Trigonal Hf4SiC5 from first principles

This crystal was derived from Ge4SiC5 (R3m; itself made from C by substitution) by replacing Ge by Hf.

We optimised the atoms and lattice with plane-wave r2SCAN+rVV10 in VASP, keeping the symmetry. We then ran the hybrid HSE06 (VASP) on the result. For comparison we relaxed it with rev-vdW-DF2 (VASP).

Computing times, on virtual CPUs of a shared Intel Xeon server
Method | k-points | One run
r2SCAN+rVV10 (VASP) | 10×10×10 | 6.4 min on 4 CPUs
rev-vdW-DF2 (VASP) | 10×10×10 | 4.7 min on 2 CPUs
MS1 (VASP) | 10×10×10 | 8.9 min on 2 CPUs
LAK (VASP) | 10×10×10 | 6.8 min on 4 CPUs
HSE06 (VASP) | 10×10×10 | 4 h on 16 CPUs
One run is the wall time to compute the 10-atom cell from scratch, at fixed geometry with those k-points, plus any analysis of its bands, orbitals and charges, which differs between methods. HSE06 (VASP) takes its exact exchange from every second k-point along each axis.

An atom moved by 0.9 Å as the cell relaxed, so its bonds may not be those that it was built with. A machine-learned potential finds that this structure, once disturbed, distorts and gains at least 606 meV per atom. The formation energy's elemental references include diamond-cubic C. HSE06 tends to make a metal's bands too wide and its moments too large, so a GGA is often nearer to measurement. The density of states is a broadened average over interpolated bands, and can be 20% or more from the value at the Fermi level itself.

The crystal is trigonal (R3m). Its primitive cell in extended XYZ format, in Å:
10
Lattice="-3.3788 0 0 1.6894 -2.9262 0 1.6894 0.9754 14.7173" pbc="T T T"
C 1.689 -0.975 13.811
C 1.689 -0.975 12.408
C 0 0 9.38
C -1.689 -0.975 1.765
C 0 0 2.411
Si 0 -1.951 5.907
Hf 0 0 0.234
Hf 0 0 11.505
Hf 0 -1.951 8.609
Hf -1.689 -0.975 3.878

Method | Formation energy (eV/atom) | Volume per atom (Å³) | Density of states at E_F (states/eV per atom)
r2SCAN+rVV10 | 0.162 | 14.55 | 0.49
HSE06 | n/a | n/a | 0.35
rev-vdW-DF2 | 0.202 | 14.54 | 0.53

It has no band gap in r2SCAN+rVV10, and the states at the Fermi level are mainly Hf d and C p. It has none in HSE06 either.

In r2SCAN+rVV10 it is unstable against its elements.